Relaxed structures: Ni6In2BiSb

The amount of Mn in Ni6In2BiSb was varied, by putting it in place of one Ni atom (next to 1 Bi, 2 In, 6 Ni and 2 Sb) in cells of 20 and 10 atoms. In each cell the atoms and the lattice relaxed.

Mn substituting for Ni (next to 1 Bi, 2 In, 6 Ni and 2 Sb) in Ni6In2BiSb (Pmm2), 8.33% Mn, spin-polarized, relaxed in PBEsol:
{"group": "Fmm2", "cell": {"a": 8.402, "b": 10.264, "c": 14.648}, "sites": [["Bi", "4a", 0, 0, 0.3301], ["Bi", "4a", 0, 0, 0.8348], ["In", "8b", 0.25, 0.25, 0.2492], ["In", "8c", 0, 0.2469, 0.0009], ["Mn", "4a", 0, 0, 0.5024], ["Ni", "4a", 0, 0, 0.0024], ["Ni", "8c", 0, 0.1223, 0.6621], ["Ni", "8c", 0, 0.1233, 0.1641], ["Ni", "8d", 0.2469, 0, 0.7461], ["Ni", "16e", 0.2476, 0.1242, 0.421], ["Sb", "8d", 0.2449, 0, 0.0841]]}

Mn substituting for Ni (next to 1 Bi, 2 In, 6 Ni and 2 Sb) in Ni6In2BiSb (Pmm2), 16.7% Mn, spin-polarized, relaxed in PBEsol:
10
Lattice="4.1918 0 0 0 5.141 0 0 0 7.4152" pbc="T T T"
In 2.096 0 0.009
Ni 2.096 2.571 0.063
Ni 0 1.315 1.295
Ni 0 3.826 1.295
Sb 2.096 2.571 2.437
In 0 0 3.673
Mn 0 2.571 3.72
Ni 2.096 1.297 4.858
Ni 2.096 3.844 4.858
Bi 0 2.571 6.216
